Triclinic BaCaGe4S10 from first principles

This crystal was built from CaGe2O5 (P-1) by replacing 50% of the Ca by Ba in an ordered pattern, then replacing O by S.

How was it computed?
The geometry is from r2SCAN (our DFT code, 500 eV cutoff). Single-point runs followed with the hybrid HSE06 (VASP). Values from PBEsol (our DFT code) follow a separate relaxation.

Computing times, on virtual CPUs of a shared Intel Xeon server
Method | k-points | One run
r2SCAN (our DFT code) | 4×4×3 | 2.8 min on 2 CPUs
PBEsol (our DFT code) | 4×4×3 | 3.1 min on 1 CPU
mBJ (VASP) | 4×4×3 | not given
RS-DDH (our DFT code) | 2×2×2 | 2.2 min on 1 CPU
HSE06 (VASP) | 2×2×2 | not given
One run is the wall time to compute the 16-atom cell from scratch, at fixed geometry with those k-points, plus any analysis of its bands, orbitals and charges, which differs between methods. One run of RS-DDH (our DFT code) leaves out the run for its permittivity.

The formation energy's elemental references include the S8 molecule.

Where are the atoms?
The crystal is triclinic (P1). Its primitive cell in extended XYZ format, in Å:
16
Lattice="6.9831 0.2927 0.1405 -1.7805 6.766 0.2675 -1.8146 -2.6637 7.5957" pbc="T T T"
S -1.739 5.474 2.107
S 4.86 -1.183 5.87
S -2.442 2.272 6.945
S 5.519 2.154 0.924
S 0.056 1.235 4.239
S 3.323 2.952 3.738
S -0.47 4.7 4.91
S 3.928 -0.394 3.238
S 2.249 1.461 0.437
S 1.111 2.513 7.363
Ba 0.893 3.862 2.009
Ca 2.673 0.79 5.684
Ge 0.303 0.274 0.198
Ge -0.73 -0.909 4.008
Ge -0.514 2.71 5.963
Ge 3.788 1.521 2.191

What is known of its stability?
At 0 K, r2SCAN finds no imaginary vibration at the zone centre.

What does the calculation predict?
Property | r2SCAN | HSE06 | PBEsol
Band gap (eV) | 1.18 | 1.77 | 0.91
Formation energy (eV/atom) | −0.845 | n/a | −0.755
Volume per atom (Å³) | 23.13 | n/a | 22.20
Bulk modulus (GPa) | n/a | n/a | 41
Harmonic-mean electron mass (m_e) | 0.451 | n/a | 0.368

In r2SCAN the gap is direct; the valence edge is mainly S p; the conduction edge is mainly S p and Ge s.